Crystal record: SrCa3Se4 (Imma)

SrCa3Se4 was modelled from BaCa3Se4 (P4/mmm) by rearranging the Ca and Ba atoms into a pattern of space group Imma, then replacing Ba by Sr.

Method
Structure relaxed by HSE06 in the program VASP. Relaxed separately: r2SCAN (VASP) and the machine-learned potential PET-OMat-S.

Computing times, on virtual CPUs of a shared Intel Xeon server
Method | k-points | One run
HSE06 (VASP) | 3×3×3 | 19 min on 16 CPUs
r2SCAN (VASP) | 4×4×4 | 3.3 min on 8 CPUs
r2SCAN0 (VASP) | 3×3×3 | 13 min on 16 CPUs
PET-OMat-S | n/a | under 1 s on 1 CPU
One run is the wall time to compute the 16-atom cell from scratch, at fixed geometry with those k-points, plus any analysis of its bands, orbitals and charges, which differs between methods. Semilocal runs correct the energies, forces and stresses of HSE06 (VASP) for a coarse k-mesh, and a single run's time leaves them out.

The HSE06 k-mesh is coarse, which can put its gap about 0.05 eV off.

Structure
data_SrCa3Se4
_symmetry_space_group_name_H-M 'Imma'
_symmetry_Int_Tables_number 74
_cell_length_a 6.041
_cell_length_b 6.041
_cell_length_c 24.085
_cell_angle_alpha 90
_cell_angle_beta 90
_cell_angle_gamma 90
loop_
_atom_site_label
_atom_site_fract_x
_atom_site_fract_y
_atom_site_fract_z
Ca1 0 0.75 0.0605
Ca2 0 0.25 0.4373
Ca3 0 0.25 0.1865
Sr1 0 0.25 0.6867
Se1 0 0.75 0.1838
Se2 0 0.25 0.3118
Se3 0 0.25 0.063
Se4 0 0.25 0.5591

Properties
Property | HSE06 | r2SCAN | PET-OMat-S
Band gap (eV) | 3.05 | 2.56 | n/a
Formation energy (eV/atom) | −2.212 | −2.318 | −2.019
Volume per atom (Å³) | 27.47 | 27.48 | 27.78
Bulk modulus (GPa) | n/a | n/a | 46

In HSE06 the gap is direct in this ordered cell; the valence edge is mainly Se p; the conduction edge is mainly Ca d and Sr d. r2SCAN0 typically makes a semiconductor's gap 0.7 eV too wide. The hybrid r2SCAN0 in the program VASP disagrees on the band gap, giving 4.02 eV. GLLB-SC in the program GPAW has no result, as it didn't converge within the allowed steps.

Stability
At 0 K, PET-OMat-S finds no imaginary vibration in a supercell of 64 atoms.